Pd4Co5Ni (P-6m2)

Pd4Co5Ni was built from Rh4Co5Ni (P-6m2; itself made from Co by substitution) by replacing Rh by Pd.

Structure relaxed by PBEsol in the program VASP. Also run on that structure: r2SCAN (GPAW) and MS-B86bl (VASP). Relaxed separately: the machine-learned potential MACE-MPA-0.

Computing times, on virtual CPUs of a shared Intel Xeon server
Method | k-points | One run
PBEsol (VASP) | 14×14×2 | not given
r2SCAN (GPAW) | 14×14×2 | 55 min on 8 CPUs
MS-B86bl (VASP) | 14×14×2 | not given
MACE-MPA-0 | n/a | under 1 s on 1 CPU
PBEsol+DMFT (w2dynamics) | 20×20×2 | not given
One run is the wall time to compute the 10-atom cell from scratch, at fixed geometry with those k-points, plus any analysis of its bands, orbitals and charges, which differs between methods. DMFT's k-points and times are for primitive cells, which can have fewer atoms, and one run covers its bands and all the iterations of its loop.

MS-B86bl is a meta-GGA “made simple”, meant for molecules on metals. The density of states is a broadened average over interpolated bands, and can be 20% or more from the value at the Fermi level itself. The spins were started parallel, and another order may lie lower.

data_Pd4Co5Ni
_symmetry_space_group_name_H-M 'P-6m2'
_symmetry_Int_Tables_number 187
_cell_length_a 2.613
_cell_length_b 2.613
_cell_length_c 20.768
_cell_angle_alpha 90
_cell_angle_beta 90
_cell_angle_gamma 120
loop_
_atom_site_label
_atom_site_fract_x
_atom_site_fract_y
_atom_site_fract_z
Co1 0.3333 0.6667 0.0915
Co2 0.6667 0.3333 0.4091
Co3 0.3333 0.6667 0.5
Ni1 0.6667 0.3333 0
Pd1 0.6667 0.3333 0.1928
Pd2 0.3333 0.6667 0.3076

At 0 K, MACE-MPA-0 finds no imaginary vibration at the zone centre. In PBEsol it is unstable against its elements.

Property | Method and value
Formation energy (eV/atom) | PBEsol gives 0.083, MACE-MPA-0 gives 0.082
Spin moment per atom (μB) | PBEsol gives 1.09, r2SCAN gives 1.15, MS-B86bl gives 1.13
Volume per atom (Å³) | PBEsol gives 12.28, MACE-MPA-0 gives 12.91
Bulk modulus (GPa) | MACE-MPA-0 gives 178
Density of states at E_F (states/eV per atom) | PBEsol gives 1.04, r2SCAN gives 0.89, MS-B86bl gives 0.91

It has no band gap in PBEsol, and the states at the Fermi level are mainly Co d and Pd d. Dynamical mean-field theory (PBEsol+DMFT in w2dynamics; U = 7.3 eV and J = 0.88 eV on Co d; U = 8.5 eV and J = 0.93 eV on Ni d; U = 5.1 eV and J = 0.7 eV on Pd d) describes the paramagnet at 600 K. Such results depend on U and J. The paramagnet is a metal whose quasiparticles are damped, so its mass enhancement is rough. It has a mass enhancement of 3.2 and unscreened d moments of up to 1.5 μB.